Computed properties of In4HfGeSi2O14 (Cm)

This crystal was built from In2GeSiO7 (Cm; itself made from In2Si2O7 by substitution) by replacing 50% of the Ge by Hf in an ordered pattern.

How was it computed?
The geometry is from r2SCAN (VASP, 520 eV cutoff) under symmetry constraints. Single-point runs followed with the hybrid HSEsol (VASP).

Computing times, on virtual CPUs of a shared Intel Xeon server
Method | k-points | One run
r2SCAN (VASP) | 4×4×4 | not given
r2SCAN (GPAW) | 4×4×4 | 14 min on 8 CPUs
mBJ (VASP) | 4×4×4 | not given
HSEsol (VASP) | 2×2×2 | not given
One run is the wall time to compute the 22-atom cell from scratch, at fixed geometry with those k-points, plus any analysis of its bands, orbitals and charges, which differs between methods.

Where are the atoms?
The crystal is monoclinic, Cm (No. 8), with a = 10.790 Å, b = 8.834 Å, c = 6.613 Å, β = 115.0°. Its sites are O 4b (0.3995, 0.310, 0.153), 4b (0.3915, 0.166, 0.630), 4b (0.1201, 0.348, 0.386), 4b (0.1055, 0.154, 0.876), 2a (0.7787, 0, 0.752), 2a (0.2579, 0, 0.244), 2a (0.6088, 0, 0.999), 2a (0.1253, 0, 0.509), 2a (0.8473, 0, 0.421), 2a (0.3364, 0, 0.926); Si 2a (0.7135, 0, 0.483), 2a (0.2001, 0, 0.977); Hf 2a (0.8001, 0, 0.057); Ge 2a (0.2935, 0, 0.528); In 4b (0.4924, 0.188, 0.996), 4b (0.0101, 0.200, 0.511).

What does the calculation predict?
Property | Method and value
Band gap (eV) | r2SCAN gives 3.11, HSEsol gives 4.13
Formation energy (eV/atom) | r2SCAN gives −2.424
Volume per atom (Å³) | r2SCAN gives 12.98
Harmonic-mean electron mass (m_e) | r2SCAN gives 0.358

In r2SCAN the gap is nearly direct in this ordered cell; the valence edge is mainly O p; the conduction edge is mainly In s and O s.

What is known of its stability?
At 0 K, the machine-learned potential MACE-MPA-0+D3(BJ) finds no imaginary vibration in a supercell of 44 atoms. Its r2SCAN energy of mixing from In2GeSiO7 and In2HfSiO7 in the Cm structure is +12 meV/atom.